Relaxed structures: YAuSi

One point defect at a time was put into YAuSi: Si vacancy; Y vacancy; Au vacancy. The perfect cell has 24 atoms. Its lattice was held, and the atoms relaxed.

YAuSi (P63mc), relaxed in r2SCAN+D3(BJ) (our DFT code):
{"group": "P6_3mc", "cell": {"a": 4.242, "c": 7.818}, "sites": [["Au", "2b", "1/3", "2/3", 0.7581], ["Si", "2b", "1/3", "2/3", 0.2348], ["Y", "2a", 0, 0, 0.4981]]}

YAuSi (P63mc), relaxed in MS0 (VASP):
{"group": "P6_3mc", "cell": {"a": 4.222, "c": 7.985}, "sites": [["Au", "2b", "1/3", "2/3", 0.7536], ["Si", "2b", "1/3", "2/3", 0.2402], ["Y", "2a", 0, 0, 0.4972]]}

A neutral Si vacancy in YAuSi (P63mc), 24-atom cell, relaxed in r2SCAN (our DFT code):
{"group": "P3m1", "cell": {"a": 8.506, "c": 7.915}, "sites": [["Au", "1a", 0, 0, 0.2537], ["Au", "1b", "1/3", "2/3", 0.758], ["Au", "3d", 0.3329, 0.1665, 0.7543], ["Au", "3d", 0.5007, 0.0014, 0.2562], ["Si", "1a", 0, 0, 0.7389], ["Si", "3d", 0.0025, 0.5013, 0.7396], ["Si", "3d", 0.3301, 0.165, 0.2373], ["Y", "1c", "2/3", "1/3", 0.5025], ["Y", "1c", "2/3", "1/3", 0.9926], ["Y", "3d", 0.1663, 0.3326, 0.4932], ["Y", "3d", 0.1673, 0.3345, 0.0038]]}

A neutral Si vacancy in YAuSi (P63mc), 24-atom cell, relaxed in PBEsol (our DFT code):
{"group": "P3m1", "cell": {"a": 8.51, "c": 7.631}, "sites": [["Au", "1a", 0, 0, 0.7434], ["Au", "1b", "1/3", "2/3", 0.2377], ["Au", "3d", 0.3328, 0.1664, 0.2349], ["Au", "3d", 0.5012, 0.0024, 0.7342], ["Si", "1a", 0, 0, 0.271], ["Si", "3d", 0.0031, 0.5015, 0.2708], ["Si", "3d", 0.3306, 0.1653, 0.7747], ["Y", "1c", "2/3", "1/3", 0.0063], ["Y", "1c", "2/3", "1/3", 0.4966], ["Y", "3d", 0.1654, 0.3309, 0.5049], ["Y", "3d", 0.1704, 0.3409, 0.996]]}

A neutral Si vacancy in YAuSi (P63mc), 24-atom cell, relaxed in r2SCAN+D3(BJ) (our DFT code):
{"group": "P3m1", "cell": {"a": 8.483, "c": 7.818}, "sites": [["Au", "1a", 0, 0, 0.2554], ["Au", "1b", "1/3", "2/3", 0.7614], ["Au", "3d", 0.3329, 0.1665, 0.7578], ["Au", "3d", 0.5003, 0.0006, 0.2595], ["Si", "1a", 0, 0, 0.7351], ["Si", "3d", 0.0028, 0.5014, 0.7355], ["Si", "3d", 0.3303, 0.1651, 0.2331], ["Y", "1c", "2/3", "1/3", 0.5024], ["Y", "1c", "2/3", "1/3", 0.9925], ["Y", "3d", 0.1663, 0.3326, 0.4941], ["Y", "3d", 0.1684, 0.3367, 0.0038]]}

A neutral Si vacancy in YAuSi (P63mc), 24-atom cell, relaxed in MS0 (VASP):
{"group": "P3m1", "cell": {"a": 8.445, "c": 7.985}, "sites": [["Au", "1a", 0, 0, 0.7563], ["Au", "1c", "2/3", "1/3", 0.2529], ["Au", "3d", 0.1679, 0.3357, 0.2548], ["Au", "3d", 0.5005, 0.0009, 0.7527], ["Si", "1c", "2/3", "1/3", 0.7408], ["Si", "3d", 0.1659, 0.3319, 0.7412], ["Si", "3d", 0.5016, 0.0032, 0.239], ["Y", "1b", "1/3", "2/3", 0.5012], ["Y", "1b", "1/3", "2/3", 0.9937], ["Y", "3d", 0.3321, 0.166, 0.0051], ["Y", "3d", 0.3336, 0.1668, 0.4918]]}

A neutral Y vacancy in YAuSi (P63mc), 24-atom cell, relaxed in r2SCAN (our DFT code):
{"group": "P3m1", "cell": {"a": 8.506, "c": 7.915}, "sites": [["Au", "1b", "1/3", "2/3", 0.2644], ["Au", "1c", "2/3", "1/3", 0.7507], ["Au", "3d", 0.1649, 0.3297, 0.7655], ["Au", "3d", 0.3323, 0.1662, 0.2589], ["Si", "1b", "1/3", "2/3", 0.7455], ["Si", "1c", "2/3", "1/3", 0.2305], ["Si", "3d", 0.1653, 0.3306, 0.2277], ["Si", "3d", 0.3327, 0.1663, 0.7296], ["Y", "1a", 0, 0, 0.4975], ["Y", "3d", 0.0024, 0.5012, 0.4992], ["Y", "3d", 0.5014, 0.0028, 0.9991]]}

A neutral Y vacancy in YAuSi (P63mc), 24-atom cell, relaxed in PBEsol (our DFT code):
{"group": "P3m1", "cell": {"a": 8.51, "c": 7.631}, "sites": [["Au", "1a", 0, 0, 0.2519], ["Au", "1c", "2/3", "1/3", 0.7441], ["Au", "3d", 0.0047, 0.5024, 0.2176], ["Au", "3d", 0.1666, 0.3333, 0.7289], ["Si", "1a", 0, 0, 0.7664], ["Si", "1c", "2/3", "1/3", 0.2574], ["Si", "3d", 0.0085, 0.5042, 0.7913], ["Si", "3d", 0.1678, 0.3355, 0.279], ["Y", "1b", "1/3", "2/3", 0.5013], ["Y", "3d", 0.3229, 0.1614, 0.9997], ["Y", "3d", 0.344, 0.172, 0.5]]}

A neutral Y vacancy in YAuSi (P63mc), 24-atom cell, relaxed in r2SCAN+D3(BJ) (our DFT code):
{"group": "P3m1", "cell": {"a": 8.483, "c": 7.818}, "sites": [["Au", "1a", 0, 0, 0.2638], ["Au", "1b", "1/3", "2/3", 0.7518], ["Au", "3d", 0.3374, 0.1687, 0.77], ["Au", "3d", 0.5005, 0.001, 0.261], ["Si", "1a", 0, 0, 0.7433], ["Si", "1b", "1/3", "2/3", 0.2309], ["Si", "3d", 0.3374, 0.1687, 0.2227], ["Si", "3d", 0.5005, 0.0011, 0.728], ["Y", "1c", "2/3", "1/3", 0.4979], ["Y", "3d", 0.1649, 0.3298, 0.4994], ["Y", "3d", 0.1687, 0.3375, 0.9994]]}

A neutral Y vacancy in YAuSi (P63mc), 24-atom cell, relaxed in MS0 (VASP):
{"group": "P3m1", "cell": {"a": 8.445, "c": 7.985}, "sites": [["Au", "1b", "1/3", "2/3", 0.2642], ["Au", "1c", "2/3", "1/3", 0.7503], ["Au", "3d", 0.165, 0.33, 0.7656], ["Au", "3d", 0.333, 0.1665, 0.2615], ["Si", "1b", "1/3", "2/3", 0.7459], ["Si", "1c", "2/3", "1/3", 0.2317], ["Si", "3d", 0.1647, 0.3294, 0.2248], ["Si", "3d", 0.3324, 0.1662, 0.73], ["Y", "1a", 0, 0, 0.497], ["Y", "3d", 0.0033, 0.5017, 0.4992], ["Y", "3d", 0.502, 0.004, 0.9988]]}

A neutral Au vacancy in YAuSi (P63mc), 24-atom cell, relaxed in r2SCAN (our DFT code):
{"group": "P3m1", "cell": {"a": 8.506, "c": 7.915}, "sites": [["Au", "1a", 0, 0, 0.2496], ["Au", "3d", 0.3356, 0.1678, 0.7494], ["Au", "3d", 0.5005, 0.001, 0.2513], ["Si", "1a", 0, 0, 0.7408], ["Si", "1b", "1/3", "2/3", 0.2443], ["Si", "3d", 0.0124, 0.5062, 0.7451], ["Si", "3d", 0.3313, 0.1657, 0.2404], ["Y", "1c", "2/3", "1/3", 0.5024], ["Y", "1c", "2/3", "1/3", 0.9931], ["Y", "3d", 0.1694, 0.3388, 0.5019], ["Y", "3d", 0.1709, 0.3419, 0.9903]]}

A neutral Au vacancy in YAuSi (P63mc), 24-atom cell, relaxed in PBEsol (our DFT code):
{"group": "P3m1", "cell": {"a": 8.51, "c": 7.631}, "sites": [["Au", "1a", 0, 0, 0.7438], ["Au", "3d", 0.3342, 0.1671, 0.2362], ["Au", "3d", 0.5011, 0.0023, 0.7332], ["Si", "1a", 0, 0, 0.2722], ["Si", "1b", "1/3", "2/3", 0.7626], ["Si", "3d", 0.0115, 0.5057, 0.2648], ["Si", "3d", 0.3308, 0.1654, 0.7776], ["Y", "1c", "2/3", "1/3", 0.0021], ["Y", "1c", "2/3", "1/3", 0.4939], ["Y", "3d", 0.1665, 0.333, 0.4996], ["Y", "3d", 0.1753, 0.3505, 0.0085]]}

A neutral Au vacancy in YAuSi (P63mc), 24-atom cell, relaxed in r2SCAN+D3(BJ) (our DFT code):
{"group": "P3m1", "cell": {"a": 8.483, "c": 7.818}, "sites": [["Au", "1a", 0, 0, 0.25], ["Au", "3d", 0.3357, 0.1678, 0.7504], ["Au", "3d", 0.5006, 0.0013, 0.2522], ["Si", "1a", 0, 0, 0.7401], ["Si", "1b", "1/3", "2/3", 0.2438], ["Si", "3d", 0.0136, 0.5068, 0.7444], ["Si", "3d", 0.3312, 0.1656, 0.2393], ["Y", "1c", "2/3", "1/3", 0.5029], ["Y", "1c", "2/3", "1/3", 0.9932], ["Y", "3d", 0.1695, 0.3389, 0.502], ["Y", "3d", 0.1715, 0.3429, 0.9901]]}
